Relaxed structures: ScVO4

The amount of Pb in ScVO4 was varied, by putting it in place of one V atom in cells of 60 and 24 atoms. In each cell the atoms and the lattice relaxed.

Pb substituting for V in ScVO4 (I41/a), 10% Pb, spin-polarized, relaxed in r2SCAN:
{"group": "I-4", "cell": {"a": 10.949, "c": 10.63}, "sites": [["O", "8g", 0.0146, 0.8676, 0.5841], ["O", "8g", 0.0168, 0.3381, 0.6576], ["O", "8g", 0.0333, 0.3193, 0.9129], ["O", "8g", 0.0338, 0.8105, 0.3326], ["O", "8g", 0.0637, 0.8881, 0.8337], ["O", "8g", 0.0654, 0.3884, 0.4161], ["O", "8g", 0.0857, 0.8346, 0.0805], ["O", "8g", 0.0881, 0.337, 0.1667], ["O", "8g", 0.2139, 0.7631, 0.6711], ["O", "8g", 0.2164, 0.2607, 0.5784], ["Pb", "2d", 0, 0.5, 0.75], ["Sc", "2a", 0, 0, 0], ["Sc", "2c", 0, 0.5, 0.25], ["Sc", "8g", 0.0966, 0.7024, 0.5016], ["Sc", "8g", 0.1006, 0.1934, 0.748], ["V", "2b", 0, 0, 0.5], ["V", "8g", 0.1011, 0.699, 0.9987], ["V", "8g", 0.1012, 0.2008, 0.2479]]}

Pb substituting for V in ScVO4 (I41/a), 10% Pb, spin-polarized, relaxed in PBEsol:
{"group": "I-4", "cell": {"a": 10.913, "c": 10.564}, "sites": [["O", "8g", 0.0136, 0.867, 0.5848], ["O", "8g", 0.0195, 0.3384, 0.6553], ["O", "8g", 0.0333, 0.8105, 0.3328], ["O", "8g", 0.035, 0.3192, 0.9118], ["O", "8g", 0.0626, 0.8879, 0.835], ["O", "8g", 0.0658, 0.3886, 0.4153], ["O", "8g", 0.0851, 0.8336, 0.0811], ["O", "8g", 0.0887, 0.3386, 0.1663], ["O", "8g", 0.2128, 0.763, 0.6708], ["O", "8g", 0.2179, 0.2594, 0.5793], ["Pb", "2d", 0, 0.5, 0.75], ["Sc", "2a", 0, 0, 0], ["Sc", "2c", 0, 0.5, 0.25], ["Sc", "8g", 0.096, 0.7021, 0.5012], ["Sc", "8g", 0.1015, 0.1935, 0.748], ["V", "2b", 0, 0, 0.5], ["V", "8g", 0.1011, 0.6985, 0.997], ["V", "8g", 0.1015, 0.2008, 0.2467]]}

Pb substituting for V in ScVO4 (I41/a), 10% Pb, spin-polarized, relaxed in HSE06:
{"group": "I-4", "cell": {"a": 10.919, "c": 10.65}, "sites": [["O", "8g", 0.0134, 0.8677, 0.5829], ["O", "8g", 0.0164, 0.3385, 0.6593], ["O", "8g", 0.0325, 0.3193, 0.9134], ["O", "8g", 0.0331, 0.81, 0.3317], ["O", "8g", 0.0644, 0.8888, 0.8329], ["O", "8g", 0.0656, 0.3888, 0.4178], ["O", "8g", 0.0863, 0.8341, 0.0796], ["O", "8g", 0.0886, 0.3365, 0.1676], ["O", "8g", 0.2135, 0.7639, 0.6721], ["O", "8g", 0.2152, 0.2613, 0.5773], ["Pb", "2d", 0, 0.5, 0.75], ["Sc", "2a", 0, 0, 0], ["Sc", "2c", 0, 0.5, 0.25], ["Sc", "8g", 0.0969, 0.7028, 0.5018], ["Sc", "8g", 0.1006, 0.1924, 0.7483], ["V", "2b", 0, 0, 0.5], ["V", "8g", 0.1011, 0.699, 0.9988], ["V", "8g", 0.1013, 0.201, 0.2478]]}

Pb substituting for V in ScVO4 (I41/a), 25% Pb, spin-polarized, relaxed in r2SCAN:
24
Lattice="-2.4996 -2.5148 5.3131 2.4996 2.5148 5.3131 -4.9074 4.9368 0" pbc="T T T"
O -3.624 3.3 0.834
O -1.209 1.628 0.94
Pb -2.477 -0.023 2.681
Sc 0.023 2.492 2.666
V -2.431 4.96 2.689
O -3.243 3.641 3.525
O -1.536 1.54 3.662
O -4.051 1.18 4.396
O 0.82 1.182 4.407
O -5.81 3.711 4.396
O -0.774 3.801 4.407
V -4.907 -0.042 5.302
V -0.046 -0.004 5.302
Sc -2.465 2.527 5.338
Sc -2.396 7.393 5.338
O -3.738 4.105 6.147
O -1.245 0.841 6.253
O 1.553 1.585 6.99
O -1.508 3.398 6.99
O -3.693 1.662 7.095
O -6.167 3.228 7.095
Sc -2.431 4.96 7.936
O -4.118 3.765 8.838
O -0.918 0.928 8.975

Pb substituting for V in ScVO4 (I41/a), 25% Pb, spin-polarized, relaxed in PBEsol:
24
Lattice="-2.5055 -2.5138 5.2857 2.5055 2.5138 5.2857 -4.8627 4.8788 0" pbc="T T T"
O -3.553 3.239 0.804
O -1.22 1.61 0.971
Pb -2.468 -0.037 2.649
Sc 0.037 2.477 2.708
V -2.394 4.916 2.702
O -3.235 3.578 3.497
O -1.461 1.433 3.702
O -4.018 1.168 4.365
O 0.905 1.218 4.381
O -5.782 3.636 4.365
O -0.831 3.735 4.381
V -0.066 0.033 5.221
Sc -2.459 2.487 5.28
Sc -2.329 7.345 5.28
O -3.741 4.08 6.089
O -1.211 0.829 6.257
O -1.521 3.37 6.937
O -3.268 6.462 6.937
O -3.66 1.648 7.065
O -6.139 3.157 7.065
Sc -2.394 4.916 7.926
O -4.059 3.74 8.782
O -0.97 1.007 8.987
V -2.365 2.407 10.507
